Relaxed structures: Ga8Te4Se3S

The amount of Zn in Ga8Te4Se3S was varied, by putting it in place of one Ga atom (site 7 of 8) in cells of 64 and 16 atoms. In each cell the atoms and the lattice relaxed.

Ga8Te4Se3S (P3m1), relaxed in PBE+D3(BJ) (GPAW):
{"group": "P3m1", "cell": {"a": 3.918, "c": 32.263}, "sites": [["Ga", "1a", 0, 0, 0.0413], ["Ga", "1a", 0, 0, 0.4514], ["Ga", "1a", 0, 0, 0.5273], ["Ga", "1a", 0, 0, 0.9657], ["Ga", "1b", "1/3", "2/3", 0.2114], ["Ga", "1b", "1/3", "2/3", 0.2877], ["Ga", "1c", "2/3", "1/3", 0.7146], ["Ga", "1c", "2/3", "1/3", 0.7905], ["S", "1a", 0, 0, 0.1824], ["Se", "1a", 0, 0, 0.3222], ["Se", "1a", 0, 0, 0.8251], ["Se", "1c", "2/3", "1/3", 0.4168], ["Te", "1a", 0, 0, 0.6725], ["Te", "1b", "1/3", "2/3", 0.0832], ["Te", "1b", "1/3", "2/3", 0.9237], ["Te", "1c", "2/3", "1/3", 0.5693]]}

Ga8Te4Se3S (P3m1), relaxed in PBE+D4 (VASP):
{"group": "P3m1", "cell": {"a": 3.904, "c": 31.931}, "sites": [["Ga", "1a", 0, 0, 0.0414], ["Ga", "1a", 0, 0, 0.4509], ["Ga", "1a", 0, 0, 0.5271], ["Ga", "1a", 0, 0, 0.9656], ["Ga", "1b", "1/3", "2/3", 0.2111], ["Ga", "1b", "1/3", "2/3", 0.2879], ["Ga", "1c", "2/3", "1/3", 0.7147], ["Ga", "1c", "2/3", "1/3", 0.7909], ["S", "1a", 0, 0, 0.1821], ["Se", "1a", 0, 0, 0.3226], ["Se", "1a", 0, 0, 0.8258], ["Se", "1c", "2/3", "1/3", 0.4161], ["Te", "1a", 0, 0, 0.6722], ["Te", "1b", "1/3", "2/3", 0.0838], ["Te", "1b", "1/3", "2/3", 0.9231], ["Te", "1c", "2/3", "1/3", 0.5696]]}

Zn substituting for Ga (site 7 of 8) in Ga8Te4Se3S (P3m1), 3.12% Zn, spin-polarized, relaxed in PBE+D3(BJ) (GPAW):
{"group": "P3m1", "cell": {"a": 7.837, "c": 32.065}, "sites": [["Ga", "1a", 0, 0, 0.4512], ["Ga", "1a", 0, 0, 0.5275], ["Ga", "1a", 0, 0, 0.9677], ["Ga", "1b", "1/3", "2/3", 0.7154], ["Ga", "1b", "1/3", "2/3", 0.7919], ["Ga", "1c", "2/3", "1/3", 0.2105], ["Ga", "1c", "2/3", "1/3", 0.2873], ["Ga", "3d", 0.0057, 0.5028, 0.9649], ["Ga", "3d", 0.0068, 0.5034, 0.0412], ["Ga", "3d", 0.1667, 0.3335, 0.2871], ["Ga", "3d", 0.1668, 0.3336, 0.2102], ["Ga", "3d", 0.3335, 0.1667, 0.7152], ["Ga", "3d", 0.3338, 0.1669, 0.7916], ["Ga", "3d", 0.5, 0, 0.4512], ["Ga", "3d", 0.5, 0, 0.5275], ["S", "1a", 0, 0, 0.1814], ["S", "3d", 0.5003, 0.0007, 0.1813], ["Se", "1a", 0, 0, 0.3218], ["Se", "1a", 0, 0, 0.8261], ["Se", "1b", "1/3", "2/3", 0.4164], ["Se", "3d", 0.0003, 0.5001, 0.3219], ["Se", "3d", 0.3333, 0.1667, 0.4164], ["Se", "3d", 0.5001, 0.0003, 0.8264], ["Te", "1a", 0, 0, 0.673], ["Te", "1b", "1/3", "2/3", 0.5698], ["Te", "1c", "2/3", "1/3", 0.0814], ["Te", "1c", "2/3", "1/3", 0.9247], ["Te", "3d", 0.0003, 0.5001, 0.673], ["Te", "3d", 0.1652, 0.3305, 0.9224], ["Te", "3d", 0.166, 0.3319, 0.0838], ["Te", "3d", 0.3333, 0.1667, 0.5698], ["Zn", "1a", 0, 0, 0.0421]]}

Zn substituting for Ga (site 7 of 8) in Ga8Te4Se3S (P3m1), 12.5% Zn, relaxed in PBE+D3(BJ) (GPAW) (doubtful):
16
Lattice="3.9086 0 0 -1.9543 -3.3849 0 0 0 -31.9637" pbc="T T T"
Ga 0 0 -30.927
Te 0 -2.257 -29.516
Se 0 0 -26.463
Ga 1.954 -1.128 -25.341
Ga 1.954 -1.128 -22.892
Te 0 0 -21.531
Te 1.954 -1.128 -18.218
Ga 0 0 -16.857
Ga 0 0 -14.409
Se 1.954 -1.128 -13.29
Se 0 0 -10.248
Ga 0 -2.257 -9.127
Ga 0 -2.257 -6.663
S 0 0 -5.73
Te 0 -2.257 -2.628
Zn 0 0 -1.388

Zn substituting for Ga (site 7 of 8) in Ga8Te4Se3S (P3m1), 12.5% Zn, relaxed in PBE+D4 (VASP):
16
Lattice="3.8905 0 0 -1.9452 -3.3693 0 0 0 -31.7565" pbc="T T T"
Ga 0 0 -30.69
Te 0 -2.246 -29.274
Se 0 0 -26.286
Ga 1.945 -1.123 -25.168
Ga 1.945 -1.123 -22.733
Te 0 0 -21.368
Te 1.945 -1.123 -18.108
Ga 0 0 -16.744
Ga 0 0 -14.311
Se 1.945 -1.123 -13.195
Se 0 0 -10.222
Ga 0 -2.246 -9.105
Ga 0 -2.246 -6.653
S 0 0 -5.728
Te 0 -2.246 -2.645
Zn 0 0 -1.347
